Relaxed structures: Si2GeSn

One point defect at a time was put into Si2GeSn: Sn-on-Si antisite (next to 2 Ge and 2 Si); Ge vacancy; Si-on-Ge antisite. The perfect cell has 32 atoms. Its lattice was held, and the atoms relaxed.

Si2GeSn (I212121), relaxed in PBEsol:
{"group": "I2_12_12_1", "cell": {"a": 5.746, "b": 5.746, "c": 11.585}, "sites": [["Ge", "4c", 0, 0.25, 0.3631], ["Si", "4a", 0.2435, 0, 0.75], ["Si", "4c", 0, 0.25, 0.8622], ["Sn", "4b", 0.25, 0.4926, 0]]}

A neutral Sn-on-Si antisite (next to 2 Ge and 2 Si) in Si2GeSn (I212121), 32-atom cell, relaxed in PBEsol:
32
Lattice="-5.7464 -5.7457 0 5.7464 -5.7457 0 0 5.7457 11.5849" pbc="T T T"
Sn -1.437 -5.783 0
Si 4.31 -5.781 0
Si 1.432 -2.836 0.014
Ge 0 -10.054 1.293
Si 2.875 -7.179 1.285
Si -2.969 -7.273 1.415
Ge 0.086 -4.219 1.422
Sn 1.525 -5.75 2.923
Sn 4.272 -2.924 2.926
Sn -1.485 -2.825 2.925
Sn 1.427 0.005 2.928
Ge 0.011 -7.194 4.456
Si -2.884 -4.299 4.471
Si 2.894 -4.333 4.546
Ge -0.027 -1.413 4.538
Si -1.433 -5.709 5.722
Si -4.31 -2.909 5.792
Si 1.437 -2.909 5.792
Si -1.44 0.037 5.863
Si -0.021 -4.333 7.039
Ge 2.9 -1.413 7.047
Ge -2.885 -1.448 7.129
Si 0.011 1.447 7.114
Sn 1.348 -5.75 8.661
Sn -1.399 -2.924 8.659
Sn 4.358 -2.825 8.659
Sn 1.447 0.005 8.657
Si 0.096 -1.528 10.17
Ge -2.959 1.527 10.163
Ge 2.873 1.437 10.292
Si -0.002 4.312 10.3
Si 1.442 -2.836 11.571

A neutral Sn-on-Si antisite (next to 2 Ge and 2 Si) in Si2GeSn (I212121), 32-atom cell, relaxed in r2SCAN:
32
Lattice="-5.7582 -5.7566 0 5.7582 -5.7566 0 0 5.7566 11.6299" pbc="T T T"
Sn -1.44 -5.792 0
Si 4.319 -5.79 0
Si 1.435 -2.843 0.016
Ge 0 -10.074 1.302
Si 2.881 -7.192 1.294
Si -2.974 -7.286 1.418
Ge 0.085 -4.227 1.425
Sn 1.523 -5.761 2.933
Sn 4.282 -2.926 2.936
Sn -1.485 -2.834 2.935
Sn 1.431 0.004 2.938
Ge 0.01 -7.206 4.474
Si -2.889 -4.309 4.488
Ge -0.025 -1.417 4.549
Si 2.9 -4.341 4.557
Si -1.437 -5.721 5.751
Si -4.319 -2.913 5.815
Si 1.44 -2.913 5.815
Si -1.442 0.035 5.879
Si -0.021 -4.341 7.073
Ge 2.905 -1.417 7.081
Si 0.01 1.448 7.142
Ge -2.889 -1.449 7.156
Sn 1.356 -5.761 8.696
Sn -1.403 -2.926 8.694
Sn 4.364 -2.834 8.695
Sn 1.448 0.004 8.692
Si 0.095 -1.529 10.212
Ge -2.965 1.529 10.205
Ge 2.879 1.44 10.328
Si -0.002 4.321 10.336
Si 1.444 -2.843 11.614

A neutral Ge vacancy in Si2GeSn (I212121), 32-atom cell, relaxed in PBEsol:
31
Lattice="-5.7464 -5.7457 0 5.7464 -5.7457 0 0 5.7457 11.5849" pbc="T T T"
Si 4.317 -5.806 0.002
Si 1.401 -2.819 0.002
Si 1.545 -8.567 0.106
Si -1.437 -5.683 0.1
Ge 0.053 -10.096 1.316
Si -2.931 -7.122 1.305
Si 3.091 -7.247 1.483
Ge -0.111 -4.069 1.494
Sn 1.434 -5.764 2.804
Sn 4.228 -2.9 2.843
Sn 1.359 -0.107 3.053
Sn -0.936 -2.291 3.644
Si -2.801 -4.218 4.401
Ge -0.026 -7.193 4.481
Si 2.803 -4.349 4.464
Si 1.242 -2.966 5.572
Si -1.53 -0.127 5.584
Si -1.52 -5.715 5.769
Si -4.334 -2.979 5.769
Si -0.079 1.292 6.94
Ge 2.709 -1.496 6.951
Si -0.055 -4.318 7.069
Ge -2.907 -1.475 7.093
Sn 4.279 -2.93 8.541
Sn 1.367 -5.744 8.673
Sn 1.355 -0.018 8.656
Sn -1.376 -2.843 8.753
Si -0.055 4.265 10.215
Ge -2.881 1.437 10.269
Ge 2.841 1.417 10.286
Si 0.045 -1.389 10.413

A neutral Si-on-Ge antisite in Si2GeSn (I212121), 32-atom cell, relaxed in PBEsol:
32
Lattice="-5.7464 -5.7457 0 5.7464 -5.7457 0 0 5.7457 11.5849" pbc="T T T"
Si 1.442 -8.586 0.01
Si -1.442 -5.778 0.01
Ge 0.002 -10.063 1.316
Si -2.882 -7.18 1.306
Si 2.882 -7.185 1.306
Ge -0.002 -4.301 1.316
Sn 1.479 -5.746 2.893
Sn -1.46 -2.855 2.919
Sn 4.267 -2.873 2.893
Sn 1.46 -0.018 2.919
Ge 0 -7.182 4.482
Si -2.873 -4.309 4.49
Si 2.873 -4.309 4.49
Si 0 -1.436 4.485
Si -1.439 -5.706 5.793
Si -4.308 -2.912 5.793
Si 1.418 -2.892 5.771
Si -1.418 0.019 5.771
Si -0.001 -4.301 7.086
Ge -2.865 -1.438 7.097
Ge 2.865 -1.435 7.097
Si 0.001 1.428 7.086
Sn 1.399 -5.741 8.677
Sn -1.392 -2.871 8.695
Sn 1.392 -0.002 8.695
Sn -1.399 2.868 8.677
Si 0 -1.436 10.299
Ge -2.873 1.436 10.273
Ge 2.873 1.436 10.277
Si 0 4.309 10.27
Si 4.313 -0.04 11.582
Si 1.434 2.913 11.582

A neutral Si-on-Ge antisite in Si2GeSn (I212121), 32-atom cell, relaxed in r2SCAN:
32
Lattice="-5.7582 -5.7566 0 5.7582 -5.7566 0 0 5.7566 11.6299" pbc="T T T"
Si 1.445 -8.604 0.009
Si -1.445 -5.788 0.009
Ge 0.002 -10.082 1.323
Si -2.887 -7.193 1.313
Si 2.887 -7.198 1.313
Ge -0.002 -4.31 1.323
Sn 1.48 -5.757 2.904
Sn -1.462 -2.861 2.929
Sn 4.278 -2.878 2.904
Sn 1.462 -0.017 2.929
Ge 0 -7.196 4.498
Si -2.879 -4.317 4.506
Si 2.879 -4.317 4.504
Si 0 -1.439 4.5
Si -1.442 -5.719 5.816
Si -4.317 -2.916 5.816
Si 1.422 -2.897 5.795
Si -1.422 0.019 5.795
Si -0.001 -4.31 7.117
Ge -2.872 -1.44 7.127
Ge 2.872 -1.438 7.127
Si 0.001 1.432 7.117
Sn 1.403 -5.752 8.712
Sn -1.398 -2.877 8.728
Sn 1.398 -0.001 8.728
Sn -1.403 2.874 8.712
Si 0 -1.439 10.335
Ge -2.879 1.439 10.311
Ge 2.879 1.439 10.315
Si 0 4.317 10.31
Si 4.321 -0.038 11.627
Si 1.437 2.916 11.627
